Relaxed structures: Ti2PtSe6

Hydrostatic pressure was applied to Ti2PtSe6. The atoms and the lattice relaxed at each pressure.

Ti2PtSe6 (C2/m), unstable to distortion according to a learned potential, relaxed in rVV10 (our DFT code):
{"group": "C2/m", "cell": {"a": 15.951, "b": 3.665, "c": 7.475, "beta": 106.82}, "sites": [["Pt", "2a", 0, 0, 0], ["Se", "4i", 0, 0.5, 0.7601], ["Se", "4i", 0.1627, 0, 0.5732], ["Se", "4i", 0.1687, 0, 0.0834], ["Ti", "4i", 0.1697, 0.5, 0.3297]]}

Ti2PtSe6 (C2/m), unstable to distortion according to a learned potential, relaxed in HSE06+D3(BJ) (our DFT code):
{"group": "C2/m", "cell": {"a": 15.372, "b": 3.551, "c": 7.187, "beta": 106.65}, "sites": [["Pt", "2a", 0, 0, 0], ["Se", "4i", 0.0036, 0.5, 0.7595], ["Se", "4i", 0.1616, 0, 0.5741], ["Se", "4i", 0.1698, 0, 0.0776], ["Ti", "4i", 0.1668, 0.5, 0.3267]]}

Ti2PtSe6 (C2/m), unstable to distortion according to a learned potential, relaxed in vdW-DF-C09 (SIESTA):
{"group": "C2/m", "cell": {"a": 15.713, "b": 3.596, "c": 7.374, "beta": 107.86}, "sites": [["Pt", "2a", 0, 0, 0], ["Se", "4i", 0.0032, 0.5, 0.7582], ["Se", "4i", 0.1622, 0, 0.5731], ["Se", "4i", 0.1704, 0, 0.0801], ["Ti", "4i", 0.167, 0.5, 0.3264]]}

Ti2PtSe6 (C2/m), at 1.5 GPa, relaxed in r2SCAN+D3(BJ) (our DFT code):
{"group": "C2/m", "cell": {"a": 15.563, "b": 3.583, "c": 7.257, "beta": 106.6}, "sites": [["Pt", "2a", 0, 0, 0], ["Se", "4i", 0.0019, 0.5, 0.7598], ["Se", "4i", 0.1624, 0, 0.5748], ["Se", "4i", 0.1686, 0, 0.0794], ["Ti", "4i", 0.1682, 0.5, 0.3285]]}

Ti2PtSe6 (C2/m), at 1.5 GPa, relaxed in rVV10 (our DFT code):
{"group": "C2/m", "cell": {"a": 15.701, "b": 3.638, "c": 7.336, "beta": 106.33}, "sites": [["Pt", "2a", 0, 0, 0], ["Se", "4i", 0.0022, 0.5, 0.7562], ["Se", "4i", 0.1615, 0, 0.5758], ["Se", "4i", 0.1704, 0, 0.0795], ["Ti", "4i", 0.1686, 0.5, 0.3288]]}

Ti2PtSe6 (C2/m), at 1.5 GPa, relaxed in HSE06+D3(BJ) (our DFT code):
{"group": "C2/m", "cell": {"a": 15.178, "b": 3.527, "c": 7.085, "beta": 106.53}, "sites": [["Pt", "2a", 0, 0, 0], ["Se", "4i", 0.0057, 0.5, 0.7565], ["Se", "4i", 0.1607, 0, 0.5754], ["Se", "4i", 0.1714, 0, 0.0743], ["Ti", "4i", 0.1656, 0.5, 0.3251]]}

Ti2PtSe6 (C2/m), at 1.5 GPa, relaxed in vdW-DF-C09 (SIESTA):
{"group": "C2/m", "cell": {"a": 15.46, "b": 3.569, "c": 7.258, "beta": 107.47}, "sites": [["Pt", "2a", 0, 0, 0], ["Se", "4i", 0.0058, 0.5, 0.7551], ["Se", "4i", 0.1609, 0, 0.575], ["Se", "4i", 0.1723, 0, 0.0771], ["Ti", "4i", 0.1657, 0.5, 0.3252]]}

Ti2PtSe6 (C2/m), at 3 GPa, relaxed in r2SCAN+D3(BJ) (our DFT code):
{"group": "C2/m", "cell": {"a": 15.363, "b": 3.562, "c": 7.163, "beta": 106.37}, "sites": [["Pt", "2a", 0, 0, 0], ["Se", "4i", 0.0039, 0.5, 0.7572], ["Se", "4i", 0.1616, 0, 0.5763], ["Se", "4i", 0.17, 0, 0.0765], ["Ti", "4i", 0.1672, 0.5, 0.3275]]}

Ti2PtSe6 (C2/m), at 3 GPa, relaxed in rVV10 (our DFT code):
{"group": "C2/m", "cell": {"a": 15.504, "b": 3.612, "c": 7.241, "beta": 106.11}, "sites": [["Pt", "2a", 0, 0, 0], ["Se", "4i", 0.0041, 0.5, 0.7536], ["Se", "4i", 0.1606, 0, 0.5773], ["Se", "4i", 0.1718, 0, 0.077], ["Ti", "4i", 0.1675, 0.5, 0.3278]]}

Ti2PtSe6 (C2/m), at 3 GPa, relaxed in HSE06+D3(BJ) (our DFT code):
{"group": "C2/m", "cell": {"a": 15.025, "b": 3.506, "c": 6.999, "beta": 106.49}, "sites": [["Pt", "2a", 0, 0, 0], ["Se", "4i", 0.0076, 0.5, 0.7541], ["Se", "4i", 0.16, 0, 0.5765], ["Se", "4i", 0.1726, 0, 0.0719], ["Ti", "4i", 0.1645, 0.5, 0.3236]]}

Ti2PtSe6 (C2/m), at 3 GPa, relaxed in vdW-DF-C09 (SIESTA):
{"group": "C2/m", "cell": {"a": 15.308, "b": 3.545, "c": 7.16, "beta": 107.29}, "sites": [["Pt", "2a", 0, 0, 0], ["Se", "4i", 0.0075, 0.5, 0.752], ["Se", "4i", 0.1605, 0, 0.5772], ["Se", "4i", 0.1734, 0, 0.0743], ["Ti", "4i", 0.1646, 0.5, 0.3241]]}

Ti2PtSe6 (C2/m), at 4.5 GPa, relaxed in r2SCAN+D3(BJ) (our DFT code):
{"group": "C2/m", "cell": {"a": 15.202, "b": 3.539, "c": 7.086, "beta": 106.26}, "sites": [["Pt", "2a", 0, 0, 0], ["Se", "4i", 0.0055, 0.5, 0.7551], ["Se", "4i", 0.1606, 0, 0.5772], ["Se", "4i", 0.1714, 0, 0.0745], ["Ti", "4i", 0.1664, 0.5, 0.3266]]}

Ti2PtSe6 (C2/m), at 4.5 GPa, relaxed in rVV10 (our DFT code):
{"group": "C2/m", "cell": {"a": 15.342, "b": 3.591, "c": 7.171, "beta": 106.15}, "sites": [["Pt", "2a", 0, 0, 0], ["Se", "4i", 0.0061, 0.5, 0.7519], ["Se", "4i", 0.1599, 0, 0.5779], ["Se", "4i", 0.1732, 0, 0.0754], ["Ti", "4i", 0.1662, 0.5, 0.3266]]}

Ti2PtSe6 (C2/m), at 4.5 GPa, relaxed in HSE06+D3(BJ) (our DFT code):
{"group": "C2/m", "cell": {"a": 14.888, "b": 3.486, "c": 6.944, "beta": 106.56}, "sites": [["Pt", "2a", 0, 0, 0], ["Se", "4i", 0.0094, 0.5, 0.7527], ["Se", "4i", 0.1596, 0, 0.5774], ["Se", "4i", 0.1737, 0, 0.0706], ["Ti", "4i", 0.1634, 0.5, 0.3222]]}

Ti2PtSe6 (C2/m), at 4.5 GPa, relaxed in vdW-DF-C09 (SIESTA):
{"group": "C2/m", "cell": {"a": 15.164, "b": 3.523, "c": 7.092, "beta": 107.29}, "sites": [["Pt", "2a", 0, 0, 0], ["Se", "4i", 0.0094, 0.5, 0.75], ["Se", "4i", 0.1601, 0, 0.5783], ["Se", "4i", 0.1745, 0, 0.0727], ["Ti", "4i", 0.1633, 0.5, 0.3229]]}

Ti2PtSe6 (C2/m), at 6 GPa, relaxed in r2SCAN+D3(BJ) (our DFT code):
{"group": "C2/m", "cell": {"a": 15.061, "b": 3.522, "c": 7.03, "beta": 106.27}, "sites": [["Pt", "2a", 0, 0, 0], ["Se", "4i", 0.0071, 0.5, 0.7535], ["Se", "4i", 0.1599, 0, 0.5778], ["Se", "4i", 0.1725, 0, 0.0734], ["Ti", "4i", 0.1654, 0.5, 0.3255]]}

Ti2PtSe6 (C2/m), at 6 GPa, relaxed in rVV10 (our DFT code):
{"group": "C2/m", "cell": {"a": 15.211, "b": 3.569, "c": 7.116, "beta": 106.26}, "sites": [["Pt", "2a", 0, 0, 0], ["Se", "4i", 0.0078, 0.5, 0.7505], ["Se", "4i", 0.1594, 0, 0.5785], ["Se", "4i", 0.1742, 0, 0.0741], ["Ti", "4i", 0.1651, 0.5, 0.3255]]}

Ti2PtSe6 (C2/m), at 6 GPa, relaxed in HSE06+D3(BJ) (our DFT code):
{"group": "C2/m", "cell": {"a": 14.759, "b": 3.468, "c": 6.898, "beta": 106.58}, "sites": [["Pt", "2a", 0, 0, 0], ["Se", "4i", 0.0108, 0.5, 0.7515], ["Se", "4i", 0.1588, 0, 0.5777], ["Se", "4i", 0.1749, 0, 0.07], ["Ti", "4i", 0.1624, 0.5, 0.3212]]}

Ti2PtSe6 (C2/m), at 6 GPa, relaxed in vdW-DF-C09 (SIESTA):
{"group": "C2/m", "cell": {"a": 15.051, "b": 3.502, "c": 7.039, "beta": 107.36}, "sites": [["Pt", "2a", 0, 0, 0], ["Se", "4i", 0.011, 0.5, 0.7483], ["Se", "4i", 0.1598, 0, 0.5791], ["Se", "4i", 0.1756, 0, 0.0715], ["Ti", "4i", 0.1621, 0.5, 0.3215]]}
